Computed properties of AlB5N5As (P-6m2)

This crystal was modelled from AlB5N5P (P-6m2; itself made from BN by substitution) by replacing P by As.

Method
r2SCAN+rVV10: meta-GGA DFT (VASP), gave the structure

Computing times, on virtual CPUs of a shared AMD EPYC server
Method | k-points | One run
r2SCAN+rVV10 (VASP) | 12×12×2 | 3.7 min on 2 CPUs
MGGAC (VASP) | 12×12×2 | 4.9 min on 1 CPU
r2SCAN (VASP) | 12×12×2 | 13 min on 1 CPU
One run is the wall time to compute the 12-atom cell from scratch, at fixed geometry with those k-points, plus any analysis of its bands, orbitals and charges, which differs between methods.

A machine-learned potential finds that this structure, once disturbed, distorts and gains at least 2302 meV per atom. A review of the runs doubts the band gap from MGGAC (VASP), as the smearing may have much effect on the result.

Structure
The crystal is hexagonal (P-6m2). Its primitive cell in extended XYZ format, in Å:
12
Lattice="2.9512 0 0 -1.4756 2.5558 0 0 0 20.2295" pbc="T T T"
B 0 0 16.749
B 0 0 13.45
B 0 0 3.481
B 0 0 10.115
B 0 0 6.779
N 1.476 0.852 13.453
N 0 1.704 16.751
N 0 1.704 3.478
N 1.476 0.852 6.777
N 0 1.704 10.115
Al 0 0 0
As 1.476 0.852 0

Al has 3 As at 1.70 Å; B has 3 N at 1.70 Å.

Stability
In r2SCAN+rVV10 it is unstable against its elements.

Properties
Property | r2SCAN+rVV10
Formation energy (eV/atom) | 1.290
Volume per atom (Å³) | 12.72

It has no band gap in r2SCAN+rVV10. The tight-binding model GFN1-xTB has no result, as its cell changes shape by over a third as it relaxes.